CsK4Cl5 (Immm)

This crystal was built from CsRb4I5 (Immm) by replacing I by Cl, then replacing Rb by K.

We optimised the atoms and lattice with plane-wave r2SCAN in our DFT code, keeping the symmetry. We then ran the hybrid HSE06 (VASP) and the hybrid DD-RSH-CAM+SOC (our DFT code) on the result. For comparison we relaxed it with PBEsol (our DFT code).

Computing times, on virtual CPUs of a shared AMD EPYC server
Method | k-points | One run
r2SCAN (our DFT code) | 5×5×5 | 77 s on 1 CPU
PBEsol (our DFT code) | 5×5×5 | 45 s on 1 CPU
r2SCAN+D4 (our DFT code) | 5×5×5 | 43 s on 1 CPU
mTASK (VASP) | 5×5×5 | not given
HSE06 (VASP) | 3×3×3 | not given
DD-RSH-CAM+SOC (our DFT code) | 3×3×3 | 4 min on 4 CPUs
One run is the wall time to compute the 10-atom cell from scratch, at fixed geometry with those k-points, plus any analysis of its bands, orbitals and charges, which differs between methods. One run of DD-RSH-CAM+SOC (our DFT code) leaves out the run for its permittivity.

DD-RSH-CAM is a range-separated dielectric-dependent hybrid on PBE, with full exact exchange at short range and a share 1/ε∞ at long range. Its range is here the published mean, and isn't fitted. By the cell's electronic permittivity in r2SCAN, 1/ε∞ is 44.1%.

The crystal is orthorhombic (Immm). Its primitive cell in POSCAR format:
CsK4Cl5
1.0
-4.5223 0 0
0 6.5106 0
2.2612 -3.2553 -11.4387
K Cl Cs
4 5 1
Direct
0.7946 0.7946 0.5892
0.2054 0.2054 0.4108
0.6028 0.6028 0.2056
0.3972 0.3972 0.7944
0 0.5 0
0.3877 0.8877 0.7755
0.6123 0.1123 0.2245
0.1982 0.6982 0.3963
0.8018 0.3018 0.6037
0 0 0

Cs has 6 Cl at 3.26 to 3.42 Å; K has 6 Cl at 3.11 to 3.26 Å.

At 0 K, r2SCAN finds no imaginary vibration at the zone centre.

Property | Method and value
Band gap (eV) | r2SCAN gives 5.55, HSE06 gives 6.24, PBEsol gives 4.82, DD-RSH-CAM+SOC gives 8.74
Formation energy (eV/atom) | r2SCAN gives −2.221, PBEsol gives −1.990
Volume per atom (Å³) | r2SCAN gives 33.68, PBEsol gives 32.72
Mean static permittivity | r2SCAN gives 5.6, PBEsol gives 6.2
Bulk modulus (GPa) | PBEsol gives 17
Harmonic-mean electron mass (m_e) | r2SCAN gives 0.449, PBEsol gives 0.432
Mean electronic permittivity | r2SCAN gives 2.27, PBEsol gives 2.42
Shear modulus (GPa) | PBEsol gives 9
Debye temperature from elasticity (K) | PBEsol gives 201
Highest TO phonon at Γ (cm⁻¹) | r2SCAN gives 180, PBEsol gives 176

In r2SCAN the gap is nearly direct; the valence edge is mainly Cl p.